Relaxed structures: W2MoSe4Te2

Biaxial strain was applied to W2MoSe4Te2 in the (0001) plane. Positive strain is tensile. Indices refer to the conventional cell of the ordered crystal (P3m1). The atoms and the rest of the lattice relaxed, so that the only stress is the imposed one.

W2MoSe4Te2 (P3m1), unstable to distortion according to a learned potential, relaxed in HSE06+D3 (VASP):
{"group": "P3m1", "cell": {"a": 3.334, "c": 20.882}, "sites": [["Mo", "1a", 0, 0, 0.6423], ["Se", "1a", 0, 0, 0.2354], ["Se", "1a", 0, 0, 0.3925], ["Se", "1b", "1/3", "2/3", 0.0801], ["Se", "1b", "1/3", "2/3", 0.9231], ["Te", "1b", "1/3", "2/3", 0.5535], ["Te", "1b", "1/3", "2/3", 0.731], ["W", "1a", 0, 0, 0.0016], ["W", "1b", "1/3", "2/3", 0.3139]]}

W2MoSe4Te2 (P3m1), unstable to distortion according to a learned potential, relaxed in rev-vdW-DF2 (VASP):
{"group": "P3m1", "cell": {"a": 3.373, "c": 20.83}, "sites": [["Mo", "1a", 0, 0, 0.6421], ["Se", "1a", 0, 0, 0.2338], ["Se", "1a", 0, 0, 0.3933], ["Se", "1b", "1/3", "2/3", 0.0819], ["Se", "1b", "1/3", "2/3", 0.9224], ["Te", "1b", "1/3", "2/3", 0.5519], ["Te", "1b", "1/3", "2/3", 0.7323], ["W", "1a", 0, 0, 0.0022], ["W", "1b", "1/3", "2/3", 0.3135]]}

W2MoSe4Te2 (P3m1), unstable to distortion according to a learned potential, relaxed in LDA (GPAW):
{"group": "P3m1", "cell": {"a": 3.314, "c": 20.515}, "sites": [["Mo", "1a", 0, 0, 0.6396], ["Se", "1a", 0, 0, 0.2338], ["Se", "1a", 0, 0, 0.3938], ["Se", "1b", "1/3", "2/3", 0.0844], ["Se", "1b", "1/3", "2/3", 0.9245], ["Te", "1b", "1/3", "2/3", 0.5494], ["Te", "1b", "1/3", "2/3", 0.7298], ["W", "1a", 0, 0, 0.0044], ["W", "1b", "1/3", "2/3", 0.3137]]}

W2MoSe4Te2 (P3m1), -0.75% biaxial strain in the (0001) plane, relaxed in HSE06+D3 (VASP):
{"group": "P3m1", "cell": {"a": 3.309, "c": 20.936}, "sites": [["Mo", "1a", 0, 0, 0.6424], ["Se", "1a", 0, 0, 0.2352], ["Se", "1a", 0, 0, 0.3926], ["Se", "1b", "1/3", "2/3", 0.0803], ["Se", "1b", "1/3", "2/3", 0.9229], ["Te", "1b", "1/3", "2/3", 0.5534], ["Te", "1b", "1/3", "2/3", 0.7314], ["W", "1a", 0, 0, 0.0016], ["W", "1b", "1/3", "2/3", 0.3139]]}

W2MoSe4Te2 (P3m1), -0.75% biaxial strain in the (0001) plane, relaxed in rev-vdW-DF2 (VASP):
{"group": "P3m1", "cell": {"a": 3.348, "c": 20.891}, "sites": [["Mo", "1a", 0, 0, 0.6423], ["Se", "1a", 0, 0, 0.2335], ["Se", "1a", 0, 0, 0.3935], ["Se", "1b", "1/3", "2/3", 0.0821], ["Se", "1b", "1/3", "2/3", 0.9221], ["Te", "1b", "1/3", "2/3", 0.5518], ["Te", "1b", "1/3", "2/3", 0.7327], ["W", "1a", 0, 0, 0.0021], ["W", "1b", "1/3", "2/3", 0.3135]]}

W2MoSe4Te2 (P3m1), -0.75% biaxial strain in the (0001) plane, relaxed in r2SCAN+D3(BJ) (VASP):
{"group": "P3m1", "cell": {"a": 3.344, "c": 20.858}, "sites": [["Mo", "1a", 0, 0, 0.6429], ["Se", "1a", 0, 0, 0.2342], ["Se", "1a", 0, 0, 0.3924], ["Se", "1b", "1/3", "2/3", 0.0807], ["Se", "1b", "1/3", "2/3", 0.9225], ["Te", "1b", "1/3", "2/3", 0.5532], ["Te", "1b", "1/3", "2/3", 0.7326], ["W", "1a", 0, 0, 0.0016], ["W", "1b", "1/3", "2/3", 0.3133]]}

W2MoSe4Te2 (P3m1), +0.75% biaxial strain in the (0001) plane, relaxed in HSE06+D3 (VASP):
{"group": "P3m1", "cell": {"a": 3.359, "c": 20.83}, "sites": [["Mo", "1a", 0, 0, 0.6422], ["Se", "1a", 0, 0, 0.2357], ["Se", "1a", 0, 0, 0.3923], ["Se", "1b", "1/3", "2/3", 0.08], ["Se", "1b", "1/3", "2/3", 0.9234], ["Te", "1b", "1/3", "2/3", 0.5537], ["Te", "1b", "1/3", "2/3", 0.7306], ["W", "1a", 0, 0, 0.0017], ["W", "1b", "1/3", "2/3", 0.3139]]}

W2MoSe4Te2 (P3m1), +0.75% biaxial strain in the (0001) plane, relaxed in rev-vdW-DF2 (VASP):
{"group": "P3m1", "cell": {"a": 3.399, "c": 20.766}, "sites": [["Mo", "1a", 0, 0, 0.642], ["Se", "1a", 0, 0, 0.234], ["Se", "1a", 0, 0, 0.3932], ["Se", "1b", "1/3", "2/3", 0.0818], ["Se", "1b", "1/3", "2/3", 0.9227], ["Te", "1b", "1/3", "2/3", 0.552], ["Te", "1b", "1/3", "2/3", 0.732], ["W", "1a", 0, 0, 0.0022], ["W", "1b", "1/3", "2/3", 0.3136]]}

W2MoSe4Te2 (P3m1), +0.75% biaxial strain in the (0001) plane, relaxed in r2SCAN+D3(BJ) (VASP):
{"group": "P3m1", "cell": {"a": 3.395, "c": 20.74}, "sites": [["Mo", "1a", 0, 0, 0.6426], ["Se", "1a", 0, 0, 0.2347], ["Se", "1a", 0, 0, 0.3921], ["Se", "1b", "1/3", "2/3", 0.0806], ["Se", "1b", "1/3", "2/3", 0.9231], ["Te", "1b", "1/3", "2/3", 0.5534], ["Te", "1b", "1/3", "2/3", 0.7318], ["W", "1a", 0, 0, 0.0018], ["W", "1b", "1/3", "2/3", 0.3134]]}

W2MoSe4Te2 (P3m1), +1.5% biaxial strain in the (0001) plane, relaxed in HSE06+D3 (VASP):
{"group": "P3m1", "cell": {"a": 3.384, "c": 20.772}, "sites": [["Mo", "1a", 0, 0, 0.6421], ["Se", "1a", 0, 0, 0.2359], ["Se", "1a", 0, 0, 0.3921], ["Se", "1b", "1/3", "2/3", 0.0799], ["Se", "1b", "1/3", "2/3", 0.9236], ["Te", "1b", "1/3", "2/3", 0.5539], ["Te", "1b", "1/3", "2/3", 0.7303], ["W", "1a", 0, 0, 0.0018], ["W", "1b", "1/3", "2/3", 0.314]]}

W2MoSe4Te2 (P3m1), +1.5% biaxial strain in the (0001) plane, relaxed in rev-vdW-DF2 (VASP):
{"group": "P3m1", "cell": {"a": 3.424, "c": 20.702}, "sites": [["Mo", "1a", 0, 0, 0.6419], ["Se", "1a", 0, 0, 0.2342], ["Se", "1a", 0, 0, 0.393], ["Se", "1b", "1/3", "2/3", 0.0818], ["Se", "1b", "1/3", "2/3", 0.923], ["Te", "1b", "1/3", "2/3", 0.5521], ["Te", "1b", "1/3", "2/3", 0.7316], ["W", "1a", 0, 0, 0.0024], ["W", "1b", "1/3", "2/3", 0.3136]]}

W2MoSe4Te2 (P3m1), +1.5% biaxial strain in the (0001) plane, relaxed in r2SCAN+D3(BJ) (VASP):
{"group": "P3m1", "cell": {"a": 3.42, "c": 20.684}, "sites": [["Mo", "1a", 0, 0, 0.6425], ["Se", "1a", 0, 0, 0.2349], ["Se", "1a", 0, 0, 0.392], ["Se", "1b", "1/3", "2/3", 0.0805], ["Se", "1b", "1/3", "2/3", 0.9234], ["Te", "1b", "1/3", "2/3", 0.5535], ["Te", "1b", "1/3", "2/3", 0.7314], ["W", "1a", 0, 0, 0.002], ["W", "1b", "1/3", "2/3", 0.3134]]}

W2MoSe4Te2 (P3m1), +1.5% biaxial strain in the (0001) plane, relaxed in LDA (GPAW):
{"group": "P3m1", "cell": {"a": 3.363, "c": 20.384}, "sites": [["Mo", "1a", 0, 0, 0.6394], ["Se", "1a", 0, 0, 0.2342], ["Se", "1a", 0, 0, 0.3936], ["Se", "1b", "1/3", "2/3", 0.0842], ["Se", "1b", "1/3", "2/3", 0.925], ["Te", "1b", "1/3", "2/3", 0.5496], ["Te", "1b", "1/3", "2/3", 0.7291], ["W", "1a", 0, 0, 0.0046], ["W", "1b", "1/3", "2/3", 0.3139]]}

W2MoSe4Te2 (P3m1), +1.5% biaxial strain in the (0001) plane, other dimensions held, relaxed in HSE06+D3 (VASP):
{"group": "P3m1", "cell": {"a": 3.384, "c": 20.877}, "sites": [["Mo", "1a", 0, 0, 0.6421], ["Se", "1a", 0, 0, 0.2363], ["Se", "1a", 0, 0, 0.3918], ["Se", "1b", "1/3", "2/3", 0.0795], ["Se", "1b", "1/3", "2/3", 0.924], ["Te", "1b", "1/3", "2/3", 0.5542], ["Te", "1b", "1/3", "2/3", 0.7299], ["W", "1a", 0, 0, 0.0018], ["W", "1b", "1/3", "2/3", 0.314]]}

W2MoSe4Te2 (P3m1), +1.5% biaxial strain in the (0001) plane, other dimensions held, relaxed in rev-vdW-DF2 (VASP):
{"group": "P3m1", "cell": {"a": 3.424, "c": 20.83}, "sites": [["Mo", "1a", 0, 0, 0.6416], ["Se", "1a", 0, 0, 0.2347], ["Se", "1a", 0, 0, 0.3926], ["Se", "1b", "1/3", "2/3", 0.0815], ["Se", "1b", "1/3", "2/3", 0.9236], ["Te", "1b", "1/3", "2/3", 0.5524], ["Te", "1b", "1/3", "2/3", 0.7308], ["W", "1a", 0, 0, 0.0026], ["W", "1b", "1/3", "2/3", 0.3136]]}

W2MoSe4Te2 (P3m1), +1.5% biaxial strain in the (0001) plane, other dimensions held, relaxed in r2SCAN+D3(BJ) (VASP):
{"group": "P3m1", "cell": {"a": 3.42, "c": 20.8}, "sites": [["Mo", "1a", 0, 0, 0.6423], ["Se", "1a", 0, 0, 0.2353], ["Se", "1a", 0, 0, 0.3916], ["Se", "1b", "1/3", "2/3", 0.0803], ["Se", "1b", "1/3", "2/3", 0.924], ["Te", "1b", "1/3", "2/3", 0.5538], ["Te", "1b", "1/3", "2/3", 0.7308], ["W", "1a", 0, 0, 0.0021], ["W", "1b", "1/3", "2/3", 0.3134]]}
